Relaxed structures: Y3Sc4N7

The Sc and Y atoms of Y3Sc4N7 were arranged in different patterns on the sites that they share. All patterns used one cell of 14 atoms with 7 of these sites, and the atoms and the lattice relaxed.

Y3Sc4N7 (R-3m), R-3m order with 43% unlike pairs, relaxed in PBEsol:
{"group": "R-3m", "cell": {"a": 3.281, "c": 56.226}, "sites": [["N", "3b", 0, 0, 0.5], ["N", "6c", 0, 0, 0.0706], ["N", "6c", 0, 0, 0.2118], ["N", "6c", 0, 0, 0.3588], ["Sc", "6c", 0, 0, 0.1442], ["Sc", "6c", 0, 0, 0.2853], ["Y", "3a", 0, 0, 0], ["Y", "6c", 0, 0, 0.4294]]}

Y3Sc4N7 (R-3m), R-3m order with 29% unlike pairs, relaxed in r2SCAN:
{"group": "R-3m", "cell": {"a": 3.306, "c": 56.661}, "sites": [["N", "3b", 0, 0, 0.5], ["N", "6c", 0, 0, 0.0706], ["N", "6c", 0, 0, 0.2176], ["N", "6c", 0, 0, 0.3588], ["Sc", "6c", 0, 0, 0.2853], ["Sc", "6c", 0, 0, 0.4264], ["Y", "3a", 0, 0, 0], ["Y", "6c", 0, 0, 0.1412]]}

Y3Sc4N7 (R-3m), R-3m order with 29% unlike pairs, relaxed in PBEsol:
{"group": "R-3m", "cell": {"a": 3.281, "c": 56.224}, "sites": [["N", "3b", 0, 0, 0.5], ["N", "6c", 0, 0, 0.0706], ["N", "6c", 0, 0, 0.2176], ["N", "6c", 0, 0, 0.3588], ["Sc", "6c", 0, 0, 0.2853], ["Sc", "6c", 0, 0, 0.4264], ["Y", "3a", 0, 0, 0], ["Y", "6c", 0, 0, 0.1411]]}

Y3Sc4N7 (R-3m), R-3m order with 14% unlike pairs, relaxed in r2SCAN:
{"group": "R-3m", "cell": {"a": 3.306, "c": 56.662}, "sites": [["N", "3b", 0, 0, 0.5], ["N", "6c", 0, 0, 0.0764], ["N", "6c", 0, 0, 0.2118], ["N", "6c", 0, 0, 0.3588], ["Sc", "6c", 0, 0, 0.1441], ["Sc", "6c", 0, 0, 0.4324], ["Y", "3a", 0, 0, 0], ["Y", "6c", 0, 0, 0.2823]]}

Y3Sc4N7 (R-3m), R-3m order with 14% unlike pairs, relaxed in PBEsol:
{"group": "R-3m", "cell": {"a": 3.281, "c": 56.221}, "sites": [["N", "3a", 0, 0, 0], ["N", "6c", 0, 0, 0.1411], ["N", "6c", 0, 0, 0.2883], ["N", "6c", 0, 0, 0.4235], ["Sc", "6c", 0, 0, 0.0676], ["Sc", "6c", 0, 0, 0.3559], ["Y", "3b", 0, 0, 0.5], ["Y", "6c", 0, 0, 0.2177]]}
